Relaxed structures: V4Mo3

In V4Mo3, every Mo atom was replaced by Mn, Nb, W or Re. Each began in the structure of V4Mo3, and the atoms and the lattice relaxed within its symmetry.

V4Mo3 (R-3m), relaxed in PBEsol (VASP):
{"group": "R-3m", "cell": {"a": 4.264, "c": 18.516}, "sites": [["Mo", "3a", 0, 0, 0], ["Mo", "6c", 0, 0, 0.4297], ["V", "6c", 0, 0, 0.1414], ["V", "6c", 0, 0, 0.2856]]}

V4Mo3 (R-3m), relaxed in SG4 (VASP):
{"group": "R-3m", "cell": {"a": 4.272, "c": 18.513}, "sites": [["Mo", "3a", 0, 0, 0], ["Mo", "6c", 0, 0, 0.4297], ["V", "6c", 0, 0, 0.1414], ["V", "6c", 0, 0, 0.2856]]}

V4Mn3 (R-3m), relaxed in PBEsol (VASP):
{"group": "R-3m", "cell": {"a": 4.026, "c": 17.411}, "sites": [["Mn", "3a", 0, 0, 0], ["Mn", "6c", 0, 0, 0.4284], ["V", "6c", 0, 0, 0.1398], ["V", "6c", 0, 0, 0.2872]]}

V4Mn3 (R-3m), relaxed in SG4 (VASP):
{"group": "R-3m", "cell": {"a": 4.032, "c": 17.445}, "sites": [["Mn", "3a", 0, 0, 0], ["Mn", "6c", 0, 0, 0.4284], ["V", "6c", 0, 0, 0.1397], ["V", "6c", 0, 0, 0.2872]]}

V4Nb3 (R-3m), relaxed in PBEsol (VASP):
{"group": "R-3m", "cell": {"a": 4.384, "c": 18.862}, "sites": [["Nb", "3a", 0, 0, 0], ["Nb", "6c", 0, 0, 0.4277], ["V", "6c", 0, 0, 0.1462], ["V", "6c", 0, 0, 0.2825]]}

V4Nb3 (R-3m), relaxed in SG4 (VASP):
{"group": "R-3m", "cell": {"a": 4.392, "c": 18.885}, "sites": [["Nb", "3a", 0, 0, 0], ["Nb", "6c", 0, 0, 0.4278], ["V", "6c", 0, 0, 0.1462], ["V", "6c", 0, 0, 0.2826]]}

V4W3 (R-3m), relaxed in PBEsol (VASP):
{"group": "R-3m", "cell": {"a": 4.304, "c": 18.41}, "sites": [["V", "6c", 0, 0, 0.1426], ["V", "6c", 0, 0, 0.2853], ["W", "3a", 0, 0, 0], ["W", "6c", 0, 0, 0.4289]]}

V4W3 (R-3m), relaxed in SG4 (VASP):
{"group": "R-3m", "cell": {"a": 4.311, "c": 18.433}, "sites": [["V", "6c", 0, 0, 0.1426], ["V", "6c", 0, 0, 0.2853], ["W", "3a", 0, 0, 0], ["W", "6c", 0, 0, 0.4289]]}

V4Re3 (R-3m), relaxed in PBEsol (VASP):
{"group": "R-3m", "cell": {"a": 4.23, "c": 18.287}, "sites": [["Re", "3a", 0, 0, 0], ["Re", "6c", 0, 0, 0.429], ["V", "6c", 0, 0, 0.1423], ["V", "6c", 0, 0, 0.2853]]}

V4Re3 (R-3m), relaxed in SG4 (VASP):
{"group": "R-3m", "cell": {"a": 4.234, "c": 18.296}, "sites": [["Re", "3a", 0, 0, 0], ["Re", "6c", 0, 0, 0.429], ["V", "6c", 0, 0, 0.1423], ["V", "6c", 0, 0, 0.2853]]}

V4Nb3 (R-3m), held on the lattice of V4Mo3, relaxed in r2SCAN (VASP):
{"group": "R-3m", "cell": {"a": 4.295, "c": 18.683}, "sites": [["Nb", "3a", 0, 0, 0], ["Nb", "6c", 0, 0, 0.4276], ["V", "6c", 0, 0, 0.1462], ["V", "6c", 0, 0, 0.2823]]}

V4Nb3 (R-3m), held on the lattice of V4Mo3, relaxed in PBEsol (VASP):
{"group": "R-3m", "cell": {"a": 4.264, "c": 18.516}, "sites": [["Nb", "3a", 0, 0, 0], ["Nb", "6c", 0, 0, 0.4277], ["V", "6c", 0, 0, 0.146], ["V", "6c", 0, 0, 0.2825]]}

V4Nb3 (R-3m), held on the lattice of V4Mo3, relaxed in SG4 (VASP):
{"group": "R-3m", "cell": {"a": 4.272, "c": 18.514}, "sites": [["Nb", "3a", 0, 0, 0], ["Nb", "6c", 0, 0, 0.4277], ["V", "6c", 0, 0, 0.146], ["V", "6c", 0, 0, 0.2826]]}
